Relaxed structures: CrMoAs2

Films of CrMoAs2 with (110) faces were cut to different thicknesses. Each has the bulk's composition, and bare surfaces. Indices refer to the conventional cell of the ordered crystal (Pmc21). The in-plane lattice was held at the bulk's, and all atoms relaxed.

CrMoAs2 (Pmc21), relaxed in PBEsol:
{"group": "Pmc2_1", "cell": {"a": 3.264, "b": 6.238, "c": 5.784}, "sites": [["As", "2a", 0, 0.3336, 0.685], ["As", "2b", 0.5, 0.1974, 0.3094], ["Cr", "2b", 0.5, 0.4329, 0.9828], ["Mo", "2a", 0, 0.0624, 0.0039]]}

The (110) surface of CrMoAs2 (Pmc21), 8.7 Å film, spin-polarized, relaxed in PBEsol (doubtful):
24
Lattice="5.7841 0 0 0 7.0404 0 0 0 20.7134" pbc="T T F"
As 1.784 6.72 6.446
As 1.079 3.321 6.45
Mo 2.841 1.898 7.477
Cr 0.053 5.44 7.489
Mo 0.04 1.058 7.748
Cr 2.714 4.567 7.797
As 4.748 3.314 8.213
As 3.864 6.66 8.284
As 1.079 4.87 9.532
As 1.791 1.161 9.56
Mo 2.94 3.341 10.116
Cr 5.659 6.918 10.066
Mo 0.048 2.712 10.597
Cr 2.767 6.175 10.647
As 3.972 1.183 11.181
As 4.683 4.891 11.153
As 0.972 6.433 12.43
As 1.856 2.739 12.501
Cr 5.606 1.486 12.917
Mo 2.932 4.995 12.965
Cr 2.945 0.613 13.224
Mo 5.733 4.155 13.237
As 3.971 2.731 14.263
As 4.676 6.373 14.267

The (110) surface of CrMoAs2 (Pmc21), 11.6 Å film, spin-polarized, relaxed in PBEsol:
32
Lattice="5.7841 0 0 0 7.0404 0 0 0 23.6054" pbc="T T F"
As 1.09 3.376 6.446
As 1.785 6.762 6.451
Mo 2.841 1.938 7.479
Cr 0.06 5.483 7.479
Mo 0.046 1.141 7.746
Cr 2.701 4.641 7.788
As 4.729 3.377 8.203
As 3.896 6.706 8.287
As 1.793 1.135 9.536
As 1.072 4.826 9.514
Mo 2.959 3.319 10.131
Cr 5.655 6.885 10.112
Mo 5.76 2.66 10.505
Cr 2.811 6.153 10.545
As 3.978 1.127 11.329
As 4.656 4.844 11.257
As 1.764 2.723 12.349
As 1.086 6.439 12.277
Cr 5.703 1.413 13.06
Mo 2.868 4.906 13.1
Cr 2.763 0.681 13.494
Mo 0.067 4.247 13.474
As 3.964 2.741 14.092
As 4.685 6.431 14.07
As 1.004 0.86 15.318
As 1.837 4.189 15.402
Cr 5.593 2.925 15.817
Mo 2.938 6.425 15.86
Cr 2.952 2.083 16.126
Mo 5.733 5.628 16.127
As 4.677 0.804 17.155
As 3.982 4.19 17.159

The (110) surface of CrMoAs2 (Pmc21), 14.5 Å film, spin-polarized, relaxed in PBEsol (doubtful):
40
Lattice="5.7841 0 0 0 7.0404 0 0 0 26.4974" pbc="T T F"
As 1.087 3.361 6.409
As 1.804 6.749 6.429
Mo 2.84 1.934 7.456
Cr 0.063 5.473 7.454
Mo 0.058 1.119 7.706
Cr 2.713 4.609 7.783
As 4.75 3.356 8.176
As 3.895 6.704 8.265
As 1.791 1.134 9.52
As 1.067 4.825 9.494
Mo 2.948 3.32 10.085
Cr 5.655 6.875 10.086
Mo 5.78 2.671 10.508
Cr 2.805 6.166 10.554
As 4.642 4.837 11.223
As 3.988 1.149 11.301
As 1.77 2.703 12.333
As 1.048 6.376 12.277
Cr 5.692 1.393 13.106
Mo 2.897 4.892 13.092
Cr 2.8 0.646 13.391
Mo 0.005 4.188 13.405
As 3.94 2.703 14.22
As 4.662 6.377 14.165
As 1.096 0.89 15.196
As 1.75 4.242 15.274
Cr 5.697 2.913 15.943
Mo 2.888 6.409 15.989
Cr 2.763 2.204 16.411
Mo 0.056 5.76 16.412
As 4.683 0.905 16.978
As 3.959 4.254 17.003
As 1.003 2.376 18.232
As 1.858 5.724 18.322
Cr 5.605 4.47 18.715
Mo 2.95 0.92 18.791
Mo 5.732 0.105 19.041
Cr 2.955 3.606 19.043
As 4.696 2.331 20.068
As 3.979 5.718 20.088
